Relaxed structures: FeCo2Ni2

Films of FeCo2Ni2 with (110) faces were cut to different thicknesses. Each has the bulk's composition, and bare surfaces. Indices refer to the conventional cell of the ordered crystal (I4/mmm). The in-plane lattice was held at the bulk's, and all atoms relaxed.

The (110) surface of FeCo2Ni2 (I4/mmm), 3.5 Å film, spin-polarized, relaxed in PBE (VASP):
10
Lattice="3.5096 0 0 -1.7548 8.9835 0 0 0 14.7548" pbc="T T F"
Fe 0 0 6.41
Co 1.755 1.744 6.613
Ni 0 3.574 6.577
Ni 1.755 5.41 6.577
Co 0 7.24 6.613
Co 0 1.744 8.142
Co 1.755 7.24 8.142
Ni 1.755 3.574 8.178
Ni 0 5.41 8.178
Fe 1.755 0 8.344

The (110) surface of FeCo2Ni2 (I4/mmm), 5.3 Å film, spin-polarized, relaxed in PBE (VASP):
15
Lattice="3.5096 0 0 -1.7548 8.9835 0 0 0 16.5096" pbc="T T F"
Fe 0 0 6.427
Ni 0 3.589 6.548
Ni 1.755 5.394 6.548
Co 1.755 1.775 6.584
Co 0 7.208 6.584
Fe 1.755 0 8.255
Co 0 1.839 8.255
Ni 1.755 3.585 8.255
Ni 0 5.398 8.255
Co 1.755 7.144 8.255
Co 1.755 1.775 9.926
Co 0 7.208 9.926
Ni 0 3.589 9.961
Ni 1.755 5.394 9.961
Fe 0 0 10.082

The (110) surface of FeCo2Ni2 (I4/mmm), 7.0 Å film, spin-polarized, relaxed in PBE (VASP):
20
Lattice="3.5096 0 0 -1.7548 8.9835 0 0 0 18.2644" pbc="T T F"
Fe 0 0 6.404
Co 1.755 1.777 6.6
Ni 0 3.59 6.552
Ni 1.755 5.393 6.552
Co 0 7.206 6.6
Fe 1.755 0 8.243
Co 0 1.838 8.221
Ni 1.755 3.588 8.244
Ni 0 5.396 8.244
Co 1.755 7.146 8.221
Fe 0 0 10.021
Co 1.755 1.838 10.043
Ni 0 3.588 10.02
Ni 1.755 5.396 10.02
Co 0 7.146 10.043
Co 0 1.777 11.664
Ni 1.755 3.59 11.713
Ni 0 5.393 11.713
Co 1.755 7.206 11.664
Fe 1.755 0 11.86
